Relaxed structures: Ti2GaAl

Biaxial strain was applied to Ti2GaAl in the (001) plane. Positive strain is tensile. Indices refer to the conventional cell of the ordered crystal (Pmmm). On the tetragonal axes of the simpler crystal in which Al and Ga aren't told apart, (001) is of the type {100}. The atoms and the rest of the lattice relaxed, so that the only stress is the imposed one.

Ti2GaAl (Pmmm), -2% biaxial strain in the (001) plane, relaxed in PBE (GPAW) (doubtful):
{"group": "Pmmm", "cell": {"a": 2.768, "b": 3.949, "c": 5.732}, "sites": [["Al", "1c", 0, 0, 0.5], ["Ga", "1a", 0, 0, 0], ["Ti", "2t", 0.5, 0.5, 0.2487]]}

Ti2GaAl (Pmmm), -1% biaxial strain in the (001) plane, relaxed in PBE (GPAW) (doubtful):
{"group": "Pmmm", "cell": {"a": 2.796, "b": 3.99, "c": 5.673}, "sites": [["Al", "1c", 0, 0, 0.5], ["Ga", "1a", 0, 0, 0], ["Ti", "2t", 0.5, 0.5, 0.2491]]}

Ti2GaAl (Pmmm), +1% biaxial strain in the (001) plane, relaxed in PBE (GPAW):
{"group": "Pmmm", "cell": {"a": 2.853, "b": 4.07, "c": 5.587}, "sites": [["Al", "1c", 0, 0, 0.5], ["Ga", "1a", 0, 0, 0], ["Ti", "2t", 0.5, 0.5, 0.2496]]}

Ti2GaAl (Pmmm), +2% biaxial strain in the (001) plane, relaxed in PBE (GPAW):
{"group": "Pmmm", "cell": {"a": 2.881, "b": 4.11, "c": 5.549}, "sites": [["Al", "1c", 0, 0, 0.5], ["Ga", "1a", 0, 0, 0], ["Ti", "2t", 0.5, 0.5, 0.2498]]}

Ti2GaAl (Pmmm), +2% biaxial strain in the (001) plane, other dimensions held, relaxed in PBE (GPAW):
{"group": "Pmmm", "cell": {"a": 2.881, "b": 4.11, "c": 5.627}, "sites": [["Al", "1c", 0, 0, 0.5], ["Ga", "1a", 0, 0, 0], ["Ti", "2t", 0.5, 0.5, 0.2496]]}
